Crystal record: Pd7Ni2Sn2Sb (P-3m1)

This crystal was derived from Cu7Ni2Sn2Sb (P-3m1; itself made from Cu3Sn by substitution) by replacing Cu by Pd.

Method
VASP relaxed the cell in PBEsol, with PBE PAW potentials (Ni, Pd, Sn_d, Sb), a 500 eV cutoff, Gaussian smearing of 0.1 eV.

Computing times, on virtual CPUs of a shared Intel Xeon server
Method | k-points | One run
PBEsol (VASP) | 9×9×3 | 93 s on 4 CPUs
One run is the wall time to compute the 12-atom cell from scratch, at fixed geometry with those k-points, plus any analysis of its bands, orbitals and charges, which differs between methods.

A machine-learned potential finds that this structure, once disturbed, distorts and gains at least 27 meV per atom. The properties listed below are for a state with no moment on Ni. The density of states is a broadened average over interpolated bands, and can be 20% or more from the value at the Fermi level itself.

Properties
Formation energy (eV/atom): PBEsol gives −0.359
Volume per atom (Å³): PBEsol gives 15.16
Density of states within 0.4 eV of E_F (states/eV per atom): PBEsol gives 0.54

It has no band gap in PBEsol, and the states at the Fermi level are mainly Pd d and Ni d.

Structure
data_Pd7Ni2Sn2Sb
_symmetry_space_group_name_H-M 'P-3m1'
_symmetry_Int_Tables_number 164
_cell_length_a 4.404
_cell_length_b 4.404
_cell_length_c 10.828
_cell_angle_alpha 90
_cell_angle_beta 90
_cell_angle_gamma 120
loop_
_atom_site_label
_atom_site_fract_x
_atom_site_fract_y
_atom_site_fract_z
Ni1 0 0 0.2527
Pd1 0 0 0
Pd2 0.6667 0.3333 0.0769
Pd3 0.6667 0.3333 0.3223
Pd4 0.3333 0.6667 0.4227
Sn1 0.3333 0.6667 0.174
Sb1 0 0 0.5